Monoclinic Zr4Co4ZnAg from first principles

This crystal was derived from Zr2Co2Cu (Immm) by replacing Cu by Ag, then replacing 50% of the Ag by Zn in an ordered pattern.

How was it computed?
The DFT code relaxed the cell in r2SCAN, with the DFT code's soft PAW datasets, plane waves to 500 eV, Gaussian smearing of 0.1 eV. A copy was also relaxed with the hybrid HSE06 and PBEsol.

Computing times, on virtual CPUs of a shared AMD EPYC server
Method | k-points | One run
r2SCAN | 7×7×7 | 2.5 min on 1 CPU
PBEsol | 7×7×7 | 90 s on 1 CPU
r2SCAN (second run) | 7×7×7 | 86 s on 1 CPU
HISS | 7×7×7 | 2.2 min on 12 CPUs
HSE06 | 7×7×7 | 1.9 min on 12 CPUs
One run is the wall time to compute the 10-atom cell from scratch, at fixed geometry with those k-points, plus any analysis of its bands, orbitals and charges, which differs between methods.

The properties listed below are for a state with no moment on Co. HSE06 tends to make a metal's bands too wide and its moments too large, so a GGA is often nearer to measurement. The density of states is a broadened average over interpolated bands, and can be 20% or more from the value at the Fermi level itself.

Where are the atoms?
The crystal is monoclinic, C2/m (No. 12), with a = 8.479 Å, b = 5.222 Å, c = 8.277 Å, β = 119.3°. Its sites are Co 8j (0.005, 0.285, 0.243); Zn 2a (0, 0, 0); Ag 2c (0, 0, 1/2); Zr 4i (0.290, 0, 0.391), 4i (0.711, 0, 0.101).

What is known of its stability?
At 0 K, r2SCAN finds no imaginary vibration at the zone centre, though HSE06 finds it unstable, with imaginary vibration at the zone centre (down to 95i cm⁻¹). Its r2SCAN energy of mixing from Zr2Co2Ag and Zr2Co2Zn in the Immm structure is +20 meV/atom.

What does the calculation predict?
Property | r2SCAN | HSE06 | PBEsol
Formation energy (eV/atom) | −0.176 | 0.023 | −0.303
Volume per atom (Å³) | 15.97 | 15.86 | 15.60
Bulk modulus (GPa) | n/a | n/a | 158
Density of states within 0.4 eV of E_F (states/eV per atom) | 0.88 | 0.60 | 0.93
Shear modulus (GPa) | n/a | n/a | 42
Debye temperature from elasticity (K) | n/a | n/a | 303

It has no band gap in r2SCAN, and the states at the Fermi level are mainly Co d and Zr d. It has none in HISS or HSE06 either.